Crystal record: Zn2Ge2C3 (R3m)

The starting structure is that of Al4C3 (R3m), with Al replaced by equal parts of Zn and Ge in one ordered arrangement.

How was it computed?
The geometry is from PBEsol (VASP, 520 eV cutoff) under symmetry constraints. Values from the machine-learned potential SevenNet-l3i5 follow a separate relaxation.

Computing times, on virtual CPUs of a shared server
Method | k-points | One run
PBEsol (VASP) | 12×12×12 | 2.7 min on 6 CPUs
SevenNet-l3i5 | n/a | under 1 s on 1 CPU
One run is the wall time to compute the 7-atom cell from scratch, at fixed geometry with those k-points, plus any analysis of its bands, orbitals and charges, which differs between methods.

A machine-learned potential finds that this structure, once disturbed, distorts and gains at least 117 meV per atom. The density of states is a broadened average over interpolated bands, and can be 20% or more from the value at the Fermi level itself. The formation energy's elemental references include diamond-cubic C.

What does the calculation predict?
Method | Formation energy (eV/atom) | Volume per atom (Å³) | Density of states at E_F (states/eV per atom)
PBEsol | 0.747 | 12.11 | 0.16
SevenNet-l3i5 | 0.682 | 12.51 | n/a

It has no band gap in PBEsol.

What is known of its stability?
At 0 K, SevenNet-l3i5 finds almost no stiffness against one strain. In PBEsol it is unstable against its elements.

Where are the atoms?
data_Zn2Ge2C3
_symmetry_space_group_name_H-M 'R3m'
_symmetry_Int_Tables_number 160
_cell_length_a 3.337
_cell_length_b 3.337
_cell_length_c 26.367
_cell_angle_alpha 90
_cell_angle_beta 90
_cell_angle_gamma 120
loop_
_atom_site_label
_atom_site_fract_x
_atom_site_fract_y
_atom_site_fract_z
C1 0 0 0.7762
C2 0 0 0.2097
C3 0 0 0.0047
Zn1 0 0 0.2857
Zn2 0 0 0.8841
Ge1 0 0 0.7013
Ge2 0 0 0.1354